Relaxed structures: FeCo7

The amount of Au in FeCo7 was varied, by putting it in place of one Co atom (site 2 of 4) in cells of 32, 16 and 8 atoms. In each cell the atoms and the lattice relaxed.

FeCo7 (P4/mmm), spin-polarized, relaxed in LDA (GPAW):
{"group": "P4/mmm", "cell": {"a": 3.432, "c": 6.892}, "sites": [["Co", "1a", 0, 0, 0], ["Co", "1b", 0, 0, 0.5], ["Co", "1d", 0.5, 0.5, 0.5], ["Co", "4i", 0, 0.5, 0.2522], ["Fe", "1c", 0.5, 0.5, 0]]}

Au substituting for Co (site 2 of 4) in FeCo7 (P4/mmm), 3.57% Au, spin-polarized, relaxed in PBEsol (VASP):
{"group": "I4/mmm", "cell": {"a": 6.987, "c": 14.026}, "sites": [["Au", "2b", 0, 0, 0.5], ["Co", "2a", 0, 0, 0], ["Co", "4c", 0, 0.5, 0], ["Co", "8f", 0.25, 0.25, 0.25], ["Co", "8h", 0.2427, 0.2427, 0], ["Co", "16n", 0, 0.2488, 0.124], ["Co", "16n", 0, 0.2581, 0.3729], ["Fe", "4d", 0, 0.5, 0.25], ["Fe", "4e", 0, 0, 0.2501]]}

Au substituting for Co (site 2 of 4) in FeCo7 (P4/mmm), 7.14% Au, spin-polarized, relaxed in PBEsol (VASP):
{"group": "I4/mmm", "cell": {"a": 5.002, "c": 13.979}, "sites": [["Au", "2a", 0, 0, 0], ["Co", "2b", 0, 0, 0.5], ["Co", "4c", 0, 0.5, 0], ["Co", "4d", 0, 0.5, 0.25], ["Co", "16m", 0.2407, 0.2407, 0.3725], ["Fe", "4e", 0, 0, 0.2464]]}

Au substituting for Co (site 2 of 4) in FeCo7 (P4/mmm), 14.3% Au, spin-polarized, relaxed in PBEsol (VASP):
8
Lattice="3.582 0 0 0 0 -3.582 0 7.06 0" pbc="T T T"
Co 0 0 -1.791
Co 1.791 1.672 -1.791
Co 0 3.53 -1.791
Co 1.791 5.388 -1.791
Fe 1.791 0 0
Co 0 1.672 0
Au 1.791 3.53 0
Co 0 5.388 0

Au substituting for Co (site 2 of 4) in FeCo7 (P4/mmm), 14.3% Au, spin-polarized, relaxed in LDA (GPAW):
8
Lattice="3.5558 0 0 0 0 -3.5558 0 7.0014 0" pbc="T T T"
Co 0 0 -1.778
Co 1.778 1.645 -1.778
Co 0 3.501 -1.778
Co 1.778 5.356 -1.778
Fe 1.778 0 0
Co 0 1.645 0
Au 1.778 3.501 0
Co 0 5.356 0
